Relaxed structures from a DFT study of Ge (Fd-3m) with B on 0.463% of the Ge sites (2.0×10²⁰ cm⁻³); periodic array of neutral dopants, at the undoped r2SCAN lattice

They can include metastable forms, forms that only their symmetry keeps from distorting, and reference structures, such as a clean host or a free molecule. Many lattices were held, and may come from another functional.

A doped cell (1 B and 215 Ge atoms), relaxed in r2SCAN on the undoped crystal's lattice:
216
Lattice="17.0294 0 0 0 17.0294 0 0 0 17.0294" pbc="T T T"
Ge 0.647 0.695 0.647
Ge 12.125 0.724 0.647
Ge 14.886 3.486 0.647
Ge 14.915 14.963 0.647
Ge 6.386 0.71 0.706
Ge 3.542 3.543 0.705
Ge 9.234 3.543 0.705
Ge 0.705 6.38 0.705
Ge 6.386 6.383 0.707
Ge 12.067 6.376 0.705
Ge 3.545 9.225 0.707
Ge 9.227 9.224 0.707
Ge 14.901 9.224 0.706
Ge 0.705 12.072 0.705
Ge 6.386 12.065 0.707
Ge 12.067 12.069 0.705
Ge 3.538 14.905 0.705
Ge 9.231 14.905 0.705
Ge 4.964 2.128 2.125
Ge 10.68 2.12 2.092
Ge 16.321 2.13 2.111
Ge 13.49 4.93 2.092
Ge 2.127 4.966 2.127
Ge 7.81 4.962 2.124
Ge 4.967 7.805 2.128
Ge 10.648 7.8 2.124
Ge 16.319 7.802 2.125
Ge 2.124 10.648 2.124
Ge 7.805 10.643 2.128
Ge 13.482 10.647 2.125
Ge 4.962 13.486 2.124
Ge 10.645 13.483 2.127
Ge 16.311 13.519 2.092
Ge 2.092 16.329 2.092
Ge 7.808 16.32 2.125
Ge 13.48 16.319 2.111
Ge 3.527 0.707 3.527
Ge 9.245 0.712 3.527
Ge 14.901 0.71 3.533
Ge 0.705 3.543 3.542
Ge 6.386 3.545 3.545
Ge 12.067 3.543 3.538
Ge 3.547 6.385 3.547
Ge 9.226 6.385 3.547
Ge 14.899 6.365 3.527
Ge 0.707 9.225 3.545
Ge 6.386 9.224 3.547
Ge 12.065 9.224 3.545
Ge 3.547 12.064 3.547
Ge 9.225 12.064 3.547
Ge 14.903 12.083 3.527
Ge 0.705 14.905 3.538
Ge 6.386 14.903 3.545
Ge 12.067 14.905 3.542
Ge 2.125 2.128 4.964
Ge 7.815 2.125 4.958
Ge 13.485 2.125 4.961
Ge 4.967 4.966 4.967
Ge 10.648 4.962 4.962
Ge 16.319 4.963 4.964
Ge 2.128 7.805 4.967
Ge 7.806 7.805 4.966
Ge 13.485 7.796 4.958
Ge 4.966 10.644 4.966
Ge 10.645 10.643 4.967
Ge 16.317 10.653 4.958
Ge 2.124 13.486 4.962
Ge 7.805 13.483 4.967
Ge 13.482 13.486 4.964
Ge 4.958 16.323 4.958
Ge 10.648 16.32 4.964
Ge 16.316 16.324 4.961
Ge 0.706 0.71 6.386
Ge 6.386 0.71 6.386
Ge 12.066 0.71 6.386
Ge 3.545 3.545 6.386
Ge 9.227 3.545 6.386
Ge 14.901 3.544 6.386
Ge 0.707 6.383 6.386
Ge 6.386 6.386 6.386
Ge 12.065 6.383 6.386
Ge 3.547 9.224 6.386
Ge 9.225 9.224 6.386
Ge 14.901 9.224 6.386
Ge 0.707 12.065 6.386
Ge 6.386 12.063 6.386
Ge 12.065 12.065 6.386
Ge 3.545 14.903 6.386
Ge 9.227 14.903 6.386
Ge 14.901 14.904 6.386
Ge 4.958 2.125 7.815
Ge 10.648 2.128 7.808
Ge 16.316 2.125 7.811
Ge 2.124 4.962 7.81
Ge 7.805 4.966 7.805
Ge 13.482 4.963 7.808
Ge 4.966 7.805 7.806
Ge 10.645 7.805 7.805
Ge 16.317 7.796 7.815
Ge 2.128 10.643 7.805
Ge 7.806 10.644 7.806
Ge 13.485 10.653 7.815
Ge 4.967 13.483 7.805
Ge 10.648 13.486 7.81
Ge 16.319 13.486 7.808
Ge 2.125 16.32 7.808
Ge 7.815 16.323 7.815
Ge 13.485 16.324 7.811
Ge 3.527 0.712 9.245
Ge 9.245 0.707 9.245
Ge 14.901 0.71 9.239
Ge 0.705 3.543 9.234
Ge 6.386 3.545 9.227
Ge 12.067 3.543 9.231
Ge 3.547 6.385 9.226
Ge 9.225 6.385 9.225
Ge 14.903 6.365 9.245
Ge 0.707 9.224 9.227
Ge 6.386 9.224 9.225
Ge 12.065 9.225 9.227
Ge 3.547 12.064 9.225
Ge 9.226 12.064 9.226
Ge 14.899 12.083 9.245
Ge 0.705 14.905 9.231
Ge 6.386 14.903 9.227
Ge 12.067 14.905 9.234
Ge 7.808 2.128 10.648
Ge 4.962 4.962 10.648
Ge 10.645 4.966 10.645
Ge 2.124 7.8 10.648
Ge 7.805 7.805 10.645
Ge 13.482 7.802 10.648
Ge 4.967 10.643 10.645
Ge 10.648 10.648 10.648
Ge 16.319 10.647 10.648
Ge 2.127 13.483 10.645
Ge 7.81 13.486 10.648
Ge 4.964 16.32 10.648
Ge 2.092 2.12 10.68
Ge 13.48 2.13 10.661
Ge 16.311 4.93 10.68
Ge 13.49 13.519 10.68
Ge 10.68 16.329 10.68
Ge 16.321 16.319 10.661
Ge 0.647 0.724 12.125
Ge 6.386 0.71 12.066
Ge 12.125 0.695 12.125
Ge 3.538 3.543 12.067
Ge 9.231 3.543 12.067
Ge 14.915 3.486 12.125
Ge 0.705 6.376 12.067
Ge 6.386 6.383 12.065
Ge 12.067 6.38 12.067
Ge 3.545 9.224 12.065
Ge 9.227 9.225 12.065
Ge 14.901 9.224 12.066
Ge 0.705 12.069 12.067
Ge 6.386 12.065 12.065
Ge 12.067 12.072 12.067
Ge 3.542 14.905 12.067
Ge 9.234 14.905 12.067
Ge 14.886 14.963 12.125
Ge 4.961 2.125 13.485
Ge 10.661 2.13 13.48
Ge 2.092 4.93 13.49
Ge 13.48 4.949 13.48
Ge 7.808 4.963 13.482
Ge 4.958 7.796 13.485
Ge 10.648 7.802 13.482
Ge 16.316 7.799 13.485
Ge 2.125 10.647 13.482
Ge 13.485 10.649 13.485
Ge 7.815 10.653 13.485
Ge 4.964 13.486 13.482
Ge 10.68 13.519 13.49
Ge 16.321 13.5 13.48
Ge 2.111 16.319 13.48
Ge 7.811 16.324 13.485
Ge 16.145 1.953 13.657
Ge 13.657 16.495 13.657
Ge 3.533 0.71 14.901
Ge 9.239 0.71 14.901
B 14.901 0.71 14.901
Ge 0.647 3.486 14.886
Ge 6.386 3.544 14.901
Ge 12.125 3.486 14.915
Ge 3.527 6.365 14.899
Ge 9.245 6.365 14.903
Ge 14.901 6.371 14.901
Ge 0.706 9.224 14.901
Ge 6.386 9.224 14.901
Ge 12.066 9.224 14.901
Ge 3.527 12.083 14.903
Ge 9.245 12.083 14.899
Ge 14.901 12.078 14.901
Ge 6.386 14.904 14.901
Ge 0.647 14.963 14.915
Ge 12.125 14.963 14.886
Ge 13.657 1.953 16.145
Ge 16.145 16.495 16.145
Ge 2.111 2.13 16.321
Ge 7.811 2.125 16.316
Ge 10.68 4.93 16.311
Ge 16.321 4.949 16.321
Ge 4.964 4.963 16.319
Ge 2.125 7.802 16.319
Ge 7.815 7.796 16.317
Ge 13.485 7.799 16.316
Ge 10.648 10.647 16.319
Ge 16.316 10.649 16.316
Ge 4.958 10.653 16.317
Ge 2.092 13.519 16.311
Ge 7.808 13.486 16.319
Ge 13.48 13.5 16.321
Ge 4.961 16.324 16.316
Ge 10.661 16.319 16.321
